Relaxed structures: MgInAlO4

Hydrostatic pressure was applied to MgInAlO4. The atoms and the lattice relaxed at each pressure.

MgInAlO4 (R3m), at 1.5 GPa, relaxed in PBEsol (VASP):
{"group": "R3m", "cell": {"a": 3.276, "c": 25.097}, "sites": [["Al", "3a", 0, 0, 0.788], ["In", "3a", 0, 0, 0.0035], ["Mg", "3a", 0, 0, 0.2152], ["O", "3a", 0, 0, 0.1229], ["O", "3a", 0, 0, 0.2941], ["O", "3a", 0, 0, 0.7142], ["O", "3a", 0, 0, 0.8621]]}

MgInAlO4 (R3m), at 3 GPa, relaxed in PBEsol (VASP):
{"group": "R3m", "cell": {"a": 3.266, "c": 25.024}, "sites": [["Al", "3a", 0, 0, 0.7881], ["In", "3a", 0, 0, 0.0034], ["Mg", "3a", 0, 0, 0.2152], ["O", "3a", 0, 0, 0.1229], ["O", "3a", 0, 0, 0.294], ["O", "3a", 0, 0, 0.7142], ["O", "3a", 0, 0, 0.8622]]}

MgInAlO4 (R3m), at 4.5 GPa, relaxed in PBEsol (VASP):
{"group": "R3m", "cell": {"a": 3.258, "c": 24.953}, "sites": [["Al", "3a", 0, 0, 0.7881], ["In", "3a", 0, 0, 0.0033], ["Mg", "3a", 0, 0, 0.2152], ["O", "3a", 0, 0, 0.1229], ["O", "3a", 0, 0, 0.2939], ["O", "3a", 0, 0, 0.7142], ["O", "3a", 0, 0, 0.8624]]}

MgInAlO4 (R3m), at 6 GPa, relaxed in PBEsol (VASP):
{"group": "R3m", "cell": {"a": 3.249, "c": 24.885}, "sites": [["Al", "3a", 0, 0, 0.7881], ["In", "3a", 0, 0, 0.0033], ["Mg", "3a", 0, 0, 0.2152], ["O", "3a", 0, 0, 0.123], ["O", "3a", 0, 0, 0.2938], ["O", "3a", 0, 0, 0.7142], ["O", "3a", 0, 0, 0.8625]]}
